Computed properties of Cd3Ag5 (Pm)

Cd3Ag5 was derived from Au3Ag5 (Pm; itself made from Ag by substitution) by replacing Au by Cd.

We optimised the atoms and lattice with plane-wave PBEsol in VASP, keeping the symmetry. For comparison we relaxed it with the machine-learned potential SevenNet-0.

Computing times, on virtual CPUs of a shared server
Method | k-points | One run
PBEsol (VASP) | 6×14×6 | 3 min on 4 CPUs
SevenNet-0 | n/a | under 1 s on 1 CPU
One run is the wall time to compute the 8-atom cell from scratch, at fixed geometry with those k-points, plus any analysis of its bands, orbitals and charges, which differs between methods.

The density of states is a broadened average over interpolated bands, and can be 20% or more from the value at the Fermi level itself.

Method | Formation energy (eV/atom) | Volume per atom (Å³) | Bulk modulus (GPa) | Density of states at E_F (states/eV per atom)
PBEsol | −0.043 | 17.79 | n/a | 0.29
SevenNet-0 | −0.040 | 19.29 | 77 | n/a

It has no band gap in PBEsol.

At 0 K, SevenNet-0 finds no imaginary vibration in a supercell of 32 atoms.

data_Cd3Ag5
_symmetry_space_group_name_H-M 'Pm'
_symmetry_Int_Tables_number 6
_cell_length_a 6.855
_cell_length_b 2.985
_cell_length_c 6.961
_cell_angle_alpha 90
_cell_angle_beta 92.14
_cell_angle_gamma 90
loop_
_atom_site_label
_atom_site_fract_x
_atom_site_fract_y
_atom_site_fract_z
Ag1 0.7078 0.5 0.5334
Ag2 0.9597 0 0.2871
Ag3 0.5448 0 0.2107
Ag4 0.7855 0.5 0.9664
Ag5 0.4686 0 0.789
Cd1 0.0221 0 0.7109
Cd2 0.2934 0.5 0.464
Cd3 0.2182 0.5 0.0385